Orthorhombic Cd3Pb2Se5 from first principles

This crystal was modelled from Cd3Hg2Se5 (Imm2; itself made from CdSe by substitution) by replacing Hg by Pb.

HSE06: hybrid DFT (VASP), gave the structure
r2SCAN: meta-GGA DFT (VASP), relaxed for itself
PET-OMAD-S: machine-learned potential, relaxed for itself
mBEEF: meta-GGA DFT (VASP), at the HSE06 geometry

Computing times, on virtual CPUs of a shared Intel Xeon server
Method | k-points | One run
HSE06 (VASP) | 3×3×3 | 6.5 min on 12 CPUs
r2SCAN (VASP) | 6×6×6 | 3.9 min on 4 CPUs
mBJ (VASP) | 6×6×6 | 4.9 min on 2 CPUs
mBEEF (VASP) | 6×6×6 | 6.7 min on 2 CPUs
N12-SX (VASP) | 3×3×3 | 4 min on 16 CPUs
PET-OMAD-S | n/a | under 1 s on 1 CPU
One run is the wall time to compute the 10-atom cell from scratch, at fixed geometry with those k-points, plus any analysis of its bands, orbitals and charges, which differs between methods. Semilocal runs correct the energies, forces and stresses of HSE06 (VASP) for a coarse k-mesh, and a single run's time leaves them out.

A machine-learned potential finds that this structure, once disturbed, distorts and gains at least 8 meV per atom. Spin-orbit coupling is left out of the properties listed below, though the crystal holds Pb. mBEEF is a meta-GGA that was fitted to molecules, solids and adsorption together. mBEEF typically makes a semiconductor's gap 0.5 eV too narrow. The HSE06 k-mesh is coarse, which can put its gap about 0.1 eV off.

The crystal is orthorhombic (Imm2). Its primitive cell in POSCAR format:
Cd3Pb2Se5
1.0
-4.4354 0 0
0 0 -6.5367
2.2177 -11.3091 -3.2683
Se Cd Pb
5 3 2
Direct
0.5953 0.1997 0.1906
0.2109 0.4836 0.4219
0.7891 0.9055 0.5781
0.4047 0.3902 0.8094
0 0.7696 0
0.7034 0.2689 0.4069
0.2966 0.6758 0.5931
0.5 0.5356 0
0.1087 0.9019 0.2174
0.8913 0.1193 0.7826

Cd has 4 Se at 2.65 to 2.71 Å; Pb has 4 Se at 2.91 to 3.10 Å.

Property | HSE06 | r2SCAN | PET-OMAD-S | mBEEF
Band gap (eV) | 1.91 | 1.56 | n/a | 1.64
Formation energy (eV/atom) | −0.588 | −0.607 | −0.437 | n/a
Volume per atom (Å³) | 32.79 | 32.44 | 31.46 | n/a
Harmonic-mean electron mass (m_e) | n/a | 0.580 | n/a | 0.644
Harmonic-mean hole mass (m_e) | n/a | 0.87 | n/a | 0.91

In HSE06 the gap is indirect.

At 0 K, PET-OMAD-S finds it unstable against strain.